InPS (P21/m)

InPS was built from InAsS (P21/m) by replacing As by P.

How was it computed?
The geometry is from r2SCAN (our DFT code, 500 eV cutoff) under symmetry constraints. Values from PBEsol (our DFT code) and the machine-learned potential PET-OMat-S follow a separate relaxation.

Computing times, on virtual CPUs of a shared AMD EPYC server
Method | k-points | One run
r2SCAN (our DFT code) | 9×10×5 | 54 s on 1 CPU
r2SCAN (GPAW) | 9×10×5 | not given
PBEsol (our DFT code) | 9×10×5 | 47 s on 1 CPU
r2SCAN+rVV10 (our DFT code) | 9×10×5 | 58 s on 2 CPUs
HISS (our DFT code) | 5×5×3 | 54 s on 1 CPU
HSE06 (VASP) | 5×5×3 | not given
PET-OMat-S | n/a | under 1 s on 1 CPU
One run is the wall time to compute the 6-atom cell from scratch, at fixed geometry with those k-points, plus any analysis of its bands, orbitals and charges, which differs between methods.

The formation energy's elemental references include orthorhombic P and the S8 molecule.

Where are the atoms?
The crystal is monoclinic, P21/m (No. 11), with a = 3.981 Å, b = 3.689 Å, c = 8.485 Å, β = 95.2°. Its sites are S 2e (0.776, 1/4, 0.132); P 2e (0.676, 1/4, 0.517); In 2e (0.276, 3/4, 0.178). In has 1 P at 2.58 and 5 S at 2.61 to 2.77 Å.

What does the calculation predict?
Property | r2SCAN | PBEsol | PET-OMat-S
Formation energy (eV/atom) | −0.388 | −0.302 | −0.259
Volume per atom (Å³) | 20.68 | 19.95 | 21.11
Bulk modulus (GPa) | n/a | 68 | 56
Shear modulus (GPa) | n/a | 34 | 29
Debye temperature from elasticity (K) | n/a | 320 | 298
Highest TO phonon at Γ (cm⁻¹) | 391 | 371 | 365

It has no band gap in r2SCAN. VdW-DF2 in the program VASP has no result, as its relaxation didn't settle in 14 steps.

What is known of its stability?
At 0 K, r2SCAN finds no imaginary vibration at the zone centre.